Relaxed structures: MgSc2SiO6

In MgSc2SiO6, every O atom was replaced by S or Se. Each began in the structure of MgSc2SiO6, and the atoms and the lattice relaxed within its symmetry.

MgSc2SiO6 (R-3), relaxed in HSE06 (VASP):
{"group": "R-3", "cell": {"a": 5.19, "c": 12.685}, "sites": [["Mg", "3a", 0, 0, 0], ["O", "18f", 0.0345, 0.2929, 0.584], ["Sc", "6c", 0, 0, 0.2794], ["Si", "3b", 0, 0, 0.5]]}

MgSc2SiO6 (R-3), relaxed in OFR2 (VASP):
{"group": "R-3", "cell": {"a": 5.186, "c": 12.643}, "sites": [["Mg", "3a", 0, 0, 0], ["O", "18f", 0.0362, 0.2952, 0.5842], ["Sc", "6c", 0, 0, 0.2777], ["Si", "3b", 0, 0, 0.5]]}

MgSc2SiO6 (R-3), relaxed in LDA (SIESTA):
{"group": "R-3", "cell": {"a": 5.153, "c": 12.446}, "sites": [["Mg", "3a", 0, 0, 0], ["O", "18f", 0.036, 0.2949, 0.5843], ["Sc", "6c", 0, 0, 0.2753], ["Si", "3b", 0, 0, 0.5]]}

MgSc2SiS6 (R-3), relaxed in PBEsol (VASP):
{"group": "R-3", "cell": {"a": 6.313, "c": 16.579}, "sites": [["Mg", "3a", 0, 0, 0], ["S", "18f", 0.0178, 0.7101, 0.5811], ["Sc", "6c", 0, 0, 0.312], ["Si", "3b", 0, 0, 0.5]]}

MgSc2SiS6 (R-3), relaxed in r2SCAN (VASP):
{"group": "R-3", "cell": {"a": 6.371, "c": 16.679}, "sites": [["Mg", "3a", 0, 0, 0], ["S", "18f", 0.0191, 0.3062, 0.5816], ["Sc", "6c", 0, 0, 0.3108], ["Si", "3b", 0, 0, 0.5]]}

MgSc2SiSe6 (R-3), relaxed in OFR2 (VASP):
{"group": "R-3", "cell": {"a": 6.601, "c": 17.659}, "sites": [["Mg", "3a", 0, 0, 0], ["Sc", "6c", 0, 0, 0.3185], ["Se", "18f", 0.0151, 0.3162, 0.5805], ["Si", "3b", 0, 0, 0.5]]}

MgSc2SiSe6 (R-3), relaxed in LDA (SIESTA):
{"group": "R-3", "cell": {"a": 6.514, "c": 17.604}, "sites": [["Mg", "3a", 0, 0, 0], ["Sc", "6c", 0, 0, 0.3204], ["Se", "18f", 0.0108, 0.692, 0.5792], ["Si", "3b", 0, 0, 0.5]]}
